Crystal record: ZnIn2SnO6 (R3)

The starting structure is a calculated one from the Alexandria database (agm004948992).

Method
The geometry is from r2SCAN (our DFT code, 500 eV cutoff) under symmetry constraints. Single-point runs followed with the hybrid HSE06 (VASP). Values from PBEsol (our DFT code) follow a separate relaxation.

Computing times, on virtual CPUs of a shared AMD EPYC server
Method | k-points | One run
r2SCAN (our DFT code) | 6×6×6 | 53 s on 1 CPU
PBEsol (our DFT code) | 6×6×6 | 32 s on 1 CPU
r2SCAN+rVV10 (our DFT code) | 6×6×6 | 30 s on 1 CPU
v2-sregTM (VASP) | 6×6×6 | not given
r2SCAN0 (VASP) | 4×4×4 | not given
HSE06 (VASP) | 4×4×4 | not given
One run is the wall time to compute the 10-atom cell from scratch, at fixed geometry with those k-points, plus any analysis of its bands, orbitals and charges, which differs between methods.

Properties
Property | r2SCAN | HSE06 | PBEsol
Band gap (eV) | 1.89 | 2.97 | 1.17
Formation energy (eV/atom) | −1.772 | n/a | −1.601
Volume per atom (Å³) | 12.05 | n/a | 12.05
Mean static permittivity | 13.3 | n/a | n/a
Bulk modulus (GPa) | n/a | n/a | 159
Harmonic-mean electron mass (m_e) | 0.204 | n/a | 0.169

In r2SCAN the gap is indirect; the valence edge is mainly O p; the conduction edge is mainly In s and O s. r2SCAN0 typically makes a semiconductor's gap 0.7 eV too wide. The hybrid r2SCAN0 in the program VASP disagrees on the band gap, giving 4.09 eV.

Stability
At 0 K, r2SCAN finds no imaginary vibration at the zone centre.

Structure
The crystal is trigonal (R3). Its primitive cell in POSCAR format:
ZnIn2SnO6
1.0
-4.7753 -1.5584 2.6992
-4.7753 3.1168 0
-4.7753 -1.5584 -2.6992
O Zn In Sn
6 1 2 1
Direct
0.0994 0.6877 0.3755
0.6877 0.3755 0.0994
0.3755 0.0994 0.6877
0.1989 0.5915 0.8654
0.5915 0.8654 0.1989
0.8654 0.1989 0.5915
0.9986 0.9986 0.9986
0.7788 0.7788 0.7788
0.2752 0.2752 0.2752
0.4867 0.4867 0.4867

Zn has 6 O at 2.03 to 2.31 Å; In has 6 O at 2.12 to 2.26 Å; Sn has 6 O at 2.04 to 2.13 Å.